Relaxed structures: HfSTe

One point defect at a time was put into HfSTe: Hf vacancy; S interstitial; Cu interstitial. The perfect cell has 24 atoms. Its lattice was held, and the atoms relaxed.

HfSTe (P21/m), relaxed in optB88-vdW (CP2K):
{"group": "P2_1/m", "cell": {"a": 6.561, "b": 3.825, "c": 6.776, "beta": 97.07}, "sites": [["Hf", "2e", 0.2628, 0.75, 0.9981], ["S", "2e", 0.3858, 0.25, 0.7958], ["Te", "2e", 0.1168, 0.25, 0.2736]]}

A neutral Hf vacancy in HfSTe (P21/m), 24-atom cell, relaxed in r2SCAN+D3(BJ) (our DFT code):
23
Lattice="-6.3707 0 -6.2492 -7.0073 0 6.8472 0.3183 7.6211 -6.5482" pbc="T T T"
S -7.454 6.668 -10.148
Hf -6.029 2.836 -7.927
Te -6.18 6.668 -6.884
Te -8.089 4.609 -6.837
Te -4.522 3.019 -5.536
Te -11.217 6.668 -5.311
Hf -6.403 0.885 -4.359
Hf -6.557 4.669 -4.392
S -7.851 6.668 -3.564
S -7.854 2.838 -3.525
S -5.004 1.145 -2.377
S -5.12 4.845 -2.364
S -11.693 4.571 -2.078
Hf -6.347 2.88 -1.379
Hf -6.61 6.668 -1.335
Te -1.691 1.008 -0.571
Te -8.407 1.107 -0.289
Te -8.38 4.708 -0.272
Te -4.841 2.696 1.012
Hf -6.875 1.047 2.156
Hf -6.721 4.831 2.19
S -8.173 2.878 3.024
S -5.438 0.87 4.184

A neutral Hf vacancy in HfSTe (P21/m), 24-atom cell, relaxed in rVV10 (our DFT code):
23
Lattice="-6.3203 0 -6.2738 -7.0191 0 6.9427 0.3494 7.6908 -6.6082" pbc="T T T"
S -7.421 6.729 -10.21
Hf -5.961 2.859 -7.96
Te -8.068 4.631 -6.878
Te -6.095 6.729 -6.903
Te -4.438 3.037 -5.546
Te -11.123 6.729 -5.283
Hf -6.374 0.889 -4.357
Hf -6.513 4.713 -4.403
S -7.83 6.729 -3.576
S -7.835 2.864 -3.533
S -4.951 1.15 -2.36
S -5.064 4.889 -2.35
S -11.621 4.618 -2.025
Hf -6.31 2.909 -1.352
Hf -6.578 6.729 -1.317
Te -1.725 1.008 -0.589
Te -8.418 1.137 -0.269
Te -8.395 4.76 -0.254
Te -4.787 2.732 1.062
Hf -6.862 1.055 2.205
Hf -6.724 4.879 2.251
S -8.185 2.904 3.075
S -5.413 0.879 4.258

A neutral Hf vacancy in HfSTe (P21/m), 24-atom cell, relaxed in optB88-vdW (CP2K):
23
Lattice="-6.343 0 -6.1473 -7.1854 0 6.9481 0.4212 7.6504 -6.5477" pbc="T T T"
S -7.364 6.694 -10.05
Hf -5.984 2.837 -7.808
Te -8.075 4.626 -6.777
Te -6.044 6.694 -6.746
Te -4.477 3.032 -5.403
Te -11.257 6.694 -5.079
Hf -6.409 0.892 -4.258
Hf -6.556 4.69 -4.298
S -7.886 6.694 -3.488
S -7.881 2.853 -3.449
S -5.019 1.18 -2.264
S -5.151 4.872 -2.237
S -11.783 4.558 -1.863
Hf -6.405 2.901 -1.26
Hf -6.68 6.694 -1.226
Te -1.725 1.006 -0.599
Te -8.496 1.112 -0.23
Te -8.489 4.731 -0.198
Te -4.898 2.706 1.145
Hf -6.977 1.047 2.25
Hf -6.83 4.846 2.289
S -8.302 2.885 3.099
S -5.573 0.866 4.311

A neutral S interstitial in HfSTe (P21/m), 24-atom cell, relaxed in r2SCAN+D3(BJ) (our DFT code):
25
Lattice="-6.3707 0 -6.2492 -7.0073 0 6.8472 0.3183 7.6211 -6.5482" pbc="T T T"
S -7.374 6.736 -10.135
S -4.739 4.853 -8.927
Hf -6.178 2.983 -8.105
Hf -6.196 6.722 -7.918
Te -8.065 4.756 -6.911
Te -4.552 2.929 -5.716
Te -4.568 6.638 -5.578
Te -11.207 6.79 -5.515
Hf -6.446 4.79 -4.454
Hf -6.13 1.023 -4.378
S -7.859 6.704 -3.771
S -7.722 2.864 -3.54
S -5.213 4.966 -2.309
S -5.029 0.984 -2.194
S -1.777 1.413 -2.029
Hf -6.432 2.993 -1.406
Hf -6.864 6.962 -1.43
Te -8.367 1.005 -0.362
Te -8.392 4.755 -0.347
Te -2.016 0.592 0.178
Te -4.746 2.926 0.919
Hf -6.686 1.012 1.966
Hf -6.578 4.888 1.972
S -8.01 3.032 2.682
S -5.467 0.996 4.178

A neutral S interstitial in HfSTe (P21/m), 24-atom cell, relaxed in rVV10 (our DFT code):
25
Lattice="-6.3203 0 -6.2738 -7.0191 0 6.9427 0.3494 7.6908 -6.6082" pbc="T T T"
S -7.326 6.796 -10.195
S -4.651 4.902 -8.967
Hf -6.105 3.017 -8.144
Hf -6.15 6.788 -7.948
Te -8.044 4.787 -6.951
Te -4.467 2.955 -5.723
Te -4.499 6.689 -5.581
Te -11.101 6.851 -5.492
Hf -6.077 1.029 -4.379
Hf -6.413 4.826 -4.45
S -7.844 6.757 -3.783
S -7.711 2.886 -3.543
S -5.152 5.001 -2.291
S -4.987 0.992 -2.163
S -1.774 1.428 -2.084
Hf -6.41 3.024 -1.381
Hf -6.826 7.026 -1.419
Te -8.39 1.01 -0.337
Te -8.405 4.807 -0.332
Te -2.035 0.61 0.162
Te -4.699 2.959 0.97
Hf -6.678 1.023 2.019
Hf -6.566 4.939 2.031
S -8.023 3.066 2.718
S -5.435 1.006 4.248

A neutral S interstitial in HfSTe (P21/m), 24-atom cell, relaxed in optB88-vdW (CP2K):
25
Lattice="-6.343 0 -6.1473 -7.1854 0 6.9481 0.4212 7.6504 -6.5477" pbc="T T T"
S -7.291 6.751 -10.034
S -4.658 4.871 -8.796
Hf -6.128 3.002 -7.999
Hf -6.139 6.753 -7.793
Te -8.052 4.769 -6.837
Te -4.503 2.936 -5.579
Te -4.514 6.669 -5.43
Te -11.237 6.819 -5.28
Hf -6.138 1.02 -4.28
Hf -6.437 4.8 -4.349
S -7.876 6.72 -3.7
S -7.745 2.878 -3.454
S -5.228 4.98 -2.183
S -5.053 0.984 -2.074
S -1.769 1.426 -2.097
Hf -6.475 3.002 -1.295
Hf -6.929 6.994 -1.338
Te -8.458 1.004 -0.289
Te -8.482 4.77 -0.284
Te -2.068 0.597 0.152
Te -4.797 2.944 1.059
Hf -6.779 1.021 2.065
Hf -6.672 4.911 2.07
S -8.129 3.051 2.75
S -5.6 1 4.305

A neutral Cu interstitial in HfSTe (P21/m), 24-atom cell, relaxed in r2SCAN+D3(BJ) (our DFT code):
25
Lattice="-6.3707 0 -6.2492 -7.0073 0 6.8472 0.3183 7.6211 -6.5482" pbc="T T T"
S -7.534 6.715 -10.195
S -4.851 4.784 -8.918
Hf -6.22 2.858 -8.044
Hf -6.226 6.701 -8.022
Te -8.133 4.763 -6.927
Te -4.558 2.858 -5.676
Te -4.578 6.657 -5.661
Te -11.267 6.68 -5.362
Hf -6.445 0.984 -4.554
Hf -6.445 4.732 -4.554
S -7.867 2.858 -3.643
S -7.852 6.622 -3.647
S -5.121 1.006 -2.365
S -5.121 4.71 -2.365
Hf -6.544 6.636 -1.474
Hf -6.619 2.858 -1.44
Cu -3.696 2.858 -1.278
Te -1.762 0.953 -0.678
Te -8.463 0.941 -0.358
Te -8.463 4.775 -0.358
Te -4.901 2.858 0.994
Hf -6.801 0.903 2
Hf -6.801 4.813 2
S -8.161 2.858 2.88
S -5.488 0.932 4.179

A neutral Cu interstitial in HfSTe (P21/m), 24-atom cell, relaxed in rVV10 (our DFT code):
25
Lattice="-6.3203 0 -6.2738 -7.0191 0 6.9427 0.3494 7.6908 -6.6082" pbc="T T T"
S -7.49 6.777 -10.263
S -4.765 4.829 -8.962
Hf -6.15 2.884 -8.085
Hf -6.158 6.766 -8.067
Te -8.095 4.823 -6.961
Te -4.472 2.884 -5.687
Te -4.497 6.722 -5.671
Te -11.167 6.737 -5.337
Hf -6.402 0.992 -4.566
Hf -6.402 4.776 -4.566
S -7.848 2.884 -3.654
S -7.84 6.682 -3.655
S -5.08 1.008 -2.356
S -5.08 4.76 -2.356
Hf -6.508 6.692 -1.459
Hf -6.604 2.884 -1.419
Cu -3.668 2.884 -1.269
Te -1.774 0.945 -0.687
Te -8.478 0.949 -0.34
Te -8.478 4.819 -0.34
Te -4.861 2.884 1.062
Hf -6.801 0.91 2.053
Hf -6.801 4.858 2.053
S -8.178 2.884 2.938
S -5.464 0.939 4.255

A neutral Cu interstitial in HfSTe (P21/m), 24-atom cell, relaxed in optB88-vdW (CP2K):
25
Lattice="-6.343 0 -6.1473 -7.1854 0 6.9481 0.4212 7.6504 -6.5477" pbc="T T T"
S -7.457 6.738 -10.12
S -4.769 4.81 -8.791
Hf -6.145 2.869 -7.939
Hf -6.182 6.73 -7.917
Te -8.105 4.781 -6.852
Te -4.502 2.869 -5.536
Te -4.531 6.687 -5.53
Te -11.295 6.701 -5.129
Hf -6.434 0.983 -4.46
Hf -6.434 4.755 -4.46
S -7.882 2.869 -3.57
S -7.879 6.65 -3.573
S -5.158 0.994 -2.246
S -5.158 4.744 -2.246
Hf -6.603 6.658 -1.369
Hf -6.673 2.869 -1.34
Cu -3.761 2.869 -1.216
Te -1.762 0.957 -0.704
Te -8.559 0.949 -0.291
Te -8.559 4.789 -0.291
Te -4.951 2.869 1.143
Hf -6.899 0.907 2.097
Hf -6.899 4.831 2.097
S -8.279 2.869 2.964
S -5.611 0.928 4.305
